Relaxed structures: Ta3Nb2W5

One point defect at a time was put into Ta3Nb2W5: Nb vacancy; W-on-Ta antisite (next to 1 Nb, 3 Ta and 4 W); Nb-on-W antisite (next to 2 Nb, 2 Ta and 4 W). The perfect cell has 40 atoms. Its lattice was held, and the atoms relaxed.

A neutral Nb vacancy in Ta3Nb2W5 (P2/m), 40-atom cell, relaxed in r2SCAN:
39
Lattice="-5.589 4.5433 0.006 -5.589 -4.5433 0.006 1.9802 0 13.2028" pbc="T T T"
W -6.51 -2.272 1.328
W -3.716 -2.272 1.325
W -6.51 2.272 1.328
W -3.716 2.272 1.325
Ta -1.827 0 2.638
Ta -10.22 0 2.677
Ta -7.42 0 2.659
Ta -4.623 0 2.656
W -5.563 -2.277 3.992
W -2.761 -2.258 3.986
W -5.563 2.277 3.992
W -2.761 2.258 3.986
Nb -9.256 0 5.314
Nb -6.456 0 5.321
Nb -3.636 0 5.303
Nb -0.822 0 5.384
W -7.396 -2.253 6.627
W -7.396 2.253 6.627
W -4.618 -2.287 6.659
W -4.618 2.287 6.659
Nb -8.407 0 7.945
Nb -5.525 0 7.925
Nb -2.642 0 7.916
W -6.399 -2.297 9.201
W -3.626 -2.249 9.231
W -3.626 2.249 9.231
W -6.399 2.297 9.201
Ta -4.588 0 10.538
Ta 0.963 0 10.454
Ta -7.401 0 10.552
Ta -1.79 0 10.554
W -5.487 -2.276 11.866
W -2.7 -2.284 11.866
W -5.487 2.276 11.866
W -2.7 2.284 11.866
Ta -6.408 0 13.203
Ta -3.613 0 13.203
Ta -0.811 0 13.183
Ta 1.976 0 13.197

A neutral Nb vacancy in Ta3Nb2W5 (P2/m), 40-atom cell, relaxed in PBEsol:
39
Lattice="-5.5548 4.523 0.0124 -5.5548 -4.523 0.0124 1.9529 0 13.1052" pbc="T T T"
W -6.471 -2.263 1.327
W -3.694 -2.262 1.321
W -6.471 2.263 1.327
W -3.694 2.262 1.321
Ta -4.599 0 2.645
Ta -1.819 0 2.627
Ta -10.161 0 2.671
Ta -7.378 0 2.651
W -5.53 -2.268 3.971
W -2.748 -2.249 3.961
W -2.748 2.249 3.961
W -5.53 2.268 3.971
Nb -9.207 0 5.289
Nb -6.426 0 5.29
Nb -3.625 0 5.271
Nb -0.826 0 5.346
W -4.596 -2.276 6.612
W -7.36 -2.246 6.586
W -7.36 2.246 6.586
W -4.596 2.276 6.612
Nb -8.352 0 7.895
Nb -5.499 0 7.871
Nb -2.646 0 7.859
W -6.376 -2.285 9.143
W -6.376 2.285 9.143
W -3.615 -2.242 9.167
W -3.615 2.242 9.167
Ta 0.948 0 10.378
Ta -7.363 0 10.483
Ta -4.569 0 10.465
Ta -1.789 0 10.475
W -5.468 -2.267 11.786
W -2.696 -2.273 11.785
W -5.468 2.267 11.786
W -2.696 2.273 11.785
Ta -6.383 0 13.116
Ta -3.605 0 13.112
Ta -0.821 0 13.09
Ta 1.948 0 13.098

A neutral W-on-Ta antisite (next to 1 Nb, 3 Ta and 4 W) in Ta3Nb2W5 (P2/m), 40-atom cell, relaxed in r2SCAN:
40
Lattice="-5.589 4.5433 0.006 -5.589 -4.5433 0.006 1.9802 0 13.2028" pbc="T T T"
Ta -2.797 0 0.007
W -6.511 -2.271 1.322
W -3.717 -2.274 1.317
W -6.511 2.271 1.322
W -3.717 2.274 1.317
Ta -10.216 0 2.649
Ta -7.424 0 2.645
Ta -4.628 0 2.646
Ta -1.831 0 2.642
W -5.567 -2.271 3.966
W -2.773 -2.272 3.963
W -5.567 2.271 3.966
W -2.773 2.272 3.963
Nb -9.26 0 5.296
Nb -6.463 0 5.29
Nb -3.668 0 5.291
Nb -0.875 0 5.284
W -4.598 -2.271 6.613
W -1.802 -2.269 6.612
W -4.598 2.271 6.613
W -1.802 2.269 6.612
Nb -8.321 0 7.929
Nb -5.523 0 7.936
Nb -2.726 0 7.93
Nb 0.075 0 7.947
W -6.427 -2.27 9.253
W -3.635 -2.286 9.262
W -6.427 2.27 9.253
W -3.635 2.286 9.262
Ta -7.389 0 10.571
Ta -4.573 0 10.568
Ta -1.754 0 10.565
W 1.02 0 10.565
W -5.481 -2.286 11.877
W -2.687 -2.268 11.885
W -5.481 2.286 11.877
W -2.687 2.268 11.885
Ta -6.408 0 13.206
Ta -3.613 0 13.202
Ta 1.969 0 13.176

A neutral W-on-Ta antisite (next to 1 Nb, 3 Ta and 4 W) in Ta3Nb2W5 (P2/m), 40-atom cell, relaxed in PBEsol:
40
Lattice="-5.5548 4.523 0.0124 -5.5548 -4.523 0.0124 1.9529 0 13.1052" pbc="T T T"
Ta -2.778 0 0.007
W -6.471 -2.261 1.322
W -3.695 -2.263 1.314
W -6.471 2.261 1.322
W -3.695 2.263 1.314
Ta -10.157 0 2.646
Ta -7.382 0 2.639
Ta -4.603 0 2.635
Ta -1.824 0 2.627
W -5.535 -2.261 3.947
W -2.758 -2.262 3.94
W -5.535 2.261 3.947
W -2.758 2.262 3.94
Nb -0.877 0 5.248
Nb -9.21 0 5.272
Nb -6.431 0 5.263
Nb -3.653 0 5.259
W -4.577 -2.261 6.57
W -1.799 -2.259 6.566
W -4.577 2.261 6.57
W -1.799 2.259 6.566
Nb -8.28 0 7.882
Nb -5.498 0 7.882
Nb -2.718 0 7.872
Nb 0.064 0 7.884
W -6.4 -2.261 9.191
W -3.625 -2.275 9.195
W -6.4 2.261 9.191
W -3.625 2.275 9.195
Ta -7.353 0 10.5
Ta -4.556 0 10.494
Ta -1.757 0 10.487
W 1.001 0 10.485
W -5.462 -2.274 11.798
W -2.685 -2.26 11.801
W -5.462 2.274 11.798
W -2.685 2.26 11.801
Ta -6.384 0 13.119
Ta -3.605 0 13.11
Ta 1.943 0 13.082

A neutral Nb-on-W antisite (next to 2 Nb, 2 Ta and 4 W) in Ta3Nb2W5 (P2/m), 40-atom cell, relaxed in r2SCAN:
40
Lattice="-5.589 4.5433 0.006 -5.589 -4.5433 0.006 1.9802 0 13.2028" pbc="T T T"
Ta -5.588 -4.542 0.012
Ta -8.382 0 0.016
Ta -5.588 -0.001 0.012
Ta -2.793 0 0.011
W -6.511 -2.272 1.332
W -3.714 -2.272 1.326
W -6.506 2.272 1.33
W -3.713 2.272 1.327
Ta -7.419 0 2.649
Ta -4.624 -0.001 2.646
Ta -1.83 0 2.643
Ta -10.213 0.001 2.652
W -5.567 -2.272 3.966
W -2.768 -2.272 3.959
W -5.566 2.272 3.963
W -2.775 2.272 3.962
Nb -9.261 0.001 5.288
Nb -6.466 0.001 5.281
Nb -3.672 -0.001 5.282
Nb -0.877 -0.001 5.275
W -4.609 -2.272 6.58
W -7.388 2.272 6.602
W -4.602 2.272 6.598
W -1.812 2.272 6.603
Nb -8.318 -0.014 7.916
Nb -5.532 -0.001 7.923
Nb -2.729 0.014 7.91
Nb 0.057 0.001 7.917
Nb -3.626 -2.272 9.242
W -6.403 2.272 9.248
W -3.632 2.272 9.25
W -6.445 -2.272 9.257
Ta -7.365 0.001 10.577
Ta -4.578 0.017 10.585
Ta -1.776 -0.001 10.571
Ta 1.011 -0.017 10.579
W -5.486 -2.272 11.893
W -2.681 -2.272 11.91
W -5.479 2.272 11.896
W -2.686 2.272 11.898

A neutral Nb-on-W antisite (next to 2 Nb, 2 Ta and 4 W) in Ta3Nb2W5 (P2/m), 40-atom cell, relaxed in PBEsol:
40
Lattice="-5.5548 4.523 0.0124 -5.5548 -4.523 0.0124 1.9529 0 13.1052" pbc="T T T"
Ta -8.332 -0.001 0.025
Ta -5.555 -0.001 0.017
Ta -2.777 0.001 0.013
Ta 0 0.001 0.005
W -6.472 -2.262 1.331
W -3.692 -2.262 1.321
W -6.467 2.262 1.329
W -3.691 2.262 1.322
Ta -10.154 0 2.648
Ta -7.377 0 2.642
Ta -4.599 0 2.636
Ta -1.822 0 2.63
W -5.534 -2.262 3.948
W -2.754 -2.262 3.937
W -5.533 2.262 3.945
W -2.758 2.262 3.94
Nb -0.878 -0.002 5.242
Nb -9.21 0.001 5.264
Nb -6.433 0.002 5.254
Nb -3.655 -0.001 5.251
W -4.587 -2.262 6.541
W -7.351 2.262 6.563
W -4.58 2.262 6.556
W -1.807 2.262 6.558
Nb -8.276 -0.011 7.868
Nb -5.507 0 7.87
Nb -2.721 0.011 7.856
Nb 0.048 0 7.857
W -6.417 -2.262 9.193
Nb -3.619 -2.262 9.178
W -6.381 2.262 9.186
W -3.623 2.262 9.184
Ta -7.331 -0.001 10.506
Ta -4.561 0.014 10.508
Ta -1.777 0.001 10.493
Ta 0.994 -0.014 10.496
W -5.467 -2.262 11.813
W -2.68 -2.262 11.823
W -5.461 2.262 11.813
W -2.685 2.262 11.813
